Relaxed structures: Pd2CuIn

Biaxial strain was applied to Pd2CuIn in the (110) plane. Positive strain is tensile. The atoms and the rest of the lattice relaxed, so that the only stress is the imposed one.

Pd2CuIn (P4/mmm), -2% biaxial strain in the (110) plane, relaxed in r2SCAN:
{"group": "Cmmm", "cell": {"a": 5.629, "b": 5.87, "c": 3.621}, "sites": [["Cu", "2a", 0, 0, 0], ["In", "2b", 0, 0.5, 0], ["Pd", "4f", 0.25, 0.25, 0.5]]}

Pd2CuIn (P4/mmm), -2% biaxial strain in the (110) plane, relaxed in PBEsol:
{"group": "Cmmm", "cell": {"a": 5.582, "b": 5.819, "c": 3.611}, "sites": [["Cu", "2a", 0, 0, 0], ["In", "2b", 0, 0.5, 0], ["Pd", "4f", 0.25, 0.25, 0.5]]}

Pd2CuIn (P4/mmm), -1% biaxial strain in the (110) plane, relaxed in r2SCAN:
{"group": "Cmmm", "cell": {"a": 5.687, "b": 5.803, "c": 3.658}, "sites": [["Cu", "2a", 0, 0, 0], ["In", "2b", 0, 0.5, 0], ["Pd", "4f", 0.25, 0.25, 0.5]]}

Pd2CuIn (P4/mmm), -1% biaxial strain in the (110) plane, relaxed in PBEsol:
{"group": "Cmmm", "cell": {"a": 5.639, "b": 5.753, "c": 3.648}, "sites": [["Cu", "2a", 0, 0, 0], ["In", "2b", 0, 0.5, 0], ["Pd", "4f", 0.25, 0.25, 0.5]]}

Pd2CuIn (P4/mmm), +1% biaxial strain in the (110) plane, relaxed in r2SCAN:
{"group": "Cmmm", "cell": {"a": 5.693, "b": 5.802, "c": 3.732}, "sites": [["Cu", "2a", 0, 0, 0], ["In", "2b", 0, 0.5, 0], ["Pd", "4f", 0.25, 0.25, 0.5]]}

Pd2CuIn (P4/mmm), +1% biaxial strain in the (110) plane, relaxed in PBEsol:
{"group": "Cmmm", "cell": {"a": 5.646, "b": 5.753, "c": 3.722}, "sites": [["Cu", "2a", 0, 0, 0], ["In", "2b", 0, 0.5, 0], ["Pd", "4f", 0.25, 0.25, 0.5]]}

Pd2CuIn (P4/mmm), +2% biaxial strain in the (110) plane, relaxed in r2SCAN:
{"group": "Cmmm", "cell": {"a": 5.648, "b": 5.859, "c": 3.769}, "sites": [["Cu", "2a", 0, 0, 0], ["In", "2b", 0, 0.5, 0], ["Pd", "4f", 0.25, 0.25, 0.5]]}

Pd2CuIn (P4/mmm), +2% biaxial strain in the (110) plane, relaxed in PBEsol:
{"group": "Cmmm", "cell": {"a": 5.601, "b": 5.81, "c": 3.759}, "sites": [["Cu", "2a", 0, 0, 0], ["In", "2b", 0, 0.5, 0], ["Pd", "4f", 0.25, 0.25, 0.5]]}

Pd2CuIn (P4/mmm), +2% biaxial strain in the (110) plane, other dimensions held, relaxed in r2SCAN:
{"group": "Cmmm", "cell": {"a": 5.744, "b": 5.859, "c": 3.769}, "sites": [["Cu", "2a", 0, 0, 0], ["In", "2b", 0, 0.5, 0], ["Pd", "4f", 0.25, 0.25, 0.5]]}

Pd2CuIn (P4/mmm), +2% biaxial strain in the (110) plane, other dimensions held, relaxed in PBEsol:
{"group": "Cmmm", "cell": {"a": 5.696, "b": 5.81, "c": 3.759}, "sites": [["Cu", "2a", 0, 0, 0], ["In", "2b", 0, 0.5, 0], ["Pd", "4f", 0.25, 0.25, 0.5]]}
